Crystal record: Ni5PdFe2 (I4/mmm)

Ni5PdFe2 was modelled from Ni3Fe (Pm-3m) by replacing 16.7% of the Ni by Pd in an ordered pattern.

Method
PBEsol: plane-wave DFT (our DFT code), gave the structure
HSE06: hybrid DFT (our DFT code), at the PBEsol geometry
PET-OMat-S: machine-learned potential, relaxed for itself

Computing times, on virtual CPUs of a shared Intel Xeon server
Method | k-points | One run
PBEsol (our DFT code) | 11×11×11 | 3.9 min on 1 CPU
r2SCAN (VASP) | 11×11×11 | not given
HSE06 (our DFT code) | 9×9×9 | 2.3 min on 16 CPUs
RPA@PBEsol (VASP) | n/a | not given
PET-OMat-S | n/a | under 1 s on 1 CPU
PBEsol+DMFT (w2dynamics) | 10×10×10 | not given
One run is the wall time to compute the 8-atom cell from scratch, at fixed geometry with those k-points, plus any analysis of its bands, orbitals and charges, which differs between methods. The RPA's time for a cell covers about twenty starts of its program, on the primitive cell and several k-meshes, which count as one run. DMFT's k-points and times are for primitive cells, which can have fewer atoms, and one run covers its bands and all the iterations of its loop.

HSE06 tends to make a metal's bands too wide and its moments too large, so a GGA is often nearer to measurement. The density of states is a broadened average over interpolated bands, and can be 20% or more from the value at the Fermi level itself. Bulk Ni5PdFe2 was computed with parallel spins. At its relaxed geometry under PBEsol, the lower of two antiparallel starts ends about 55 meV per magnetic atom higher, and no other order was tried.

Structure
{"space_group": "I4/mmm (No. 139)", "abc_angstrom": [5.042, 5.042, 7.079], "angles": [90, 90, 90], "sites": [["Fe", "4c", 0, 0.5, 0], ["Pd", "2b", 0, 0, 0.5], ["Ni", "2a", 0, 0, 0], ["Ni", "8f", 0.25, 0.25, 0.25]]}

Properties
Property | PBEsol | HSE06 | PET-OMat-S
Formation energy (eV/atom) | −0.045 | n/a | −0.055
Spin moment per atom (μB) | 1.17 | 1.47 | n/a
Volume per atom (Å³) | 11.25 | n/a | 11.69
Bulk modulus (GPa) | 218 | n/a | 164
Density of states within 0.4 eV of E_F (states/eV per atom) | 0.89 | 0.30 | n/a
Shear modulus (GPa) | 103 | n/a | 89

It has no band gap in PBEsol, and the states at the Fermi level are mainly Ni d and Fe d. It has none in HSE06 either. The force field EAM disagrees on the shear modulus, giving 62 GPa. Dynamical mean-field theory (PBEsol+DMFT in w2dynamics; U = 6.6 eV and J = 0.82 eV on Fe d; U = 8.5 eV and J = 0.93 eV on Ni d; U = 5.1 eV and J = 0.7 eV on Pd d) describes the paramagnet at 600 K. Such results depend on U and J. The paramagnet is a bad metal, in which d electrons of Fe scatter too strongly to form quasiparticles, so it has no mass enhancement. It has unscreened d moments of up to 2.6 μB.

Stability
At 0 K, PET-OMat-S finds no imaginary vibration in a supercell of 64 atoms. Its PBEsol energy of mixing from Ni3Fe and Pd3Fe in the Pm-3m structure is +37 meV/atom. The RPA's numerical error is about 5 meV per atom in a crystal with a clear gap and 15 in one without (40 in a magnetic metal), or at times three times that, so it doesn't resolve smaller differences. Its formation energies count from magnetic elements whose own energies can be 0.1 to 0.2 eV per atom off. In RPA@PBEsol (VASP), at the PBEsol geometry and so with some strain energy, this crystal's formation energy from the elements is −0.124 eV/atom, and its energy of mixing from Ni3Fe and Pd3Fe in the Pm-3m structure is −6.0 meV/atom.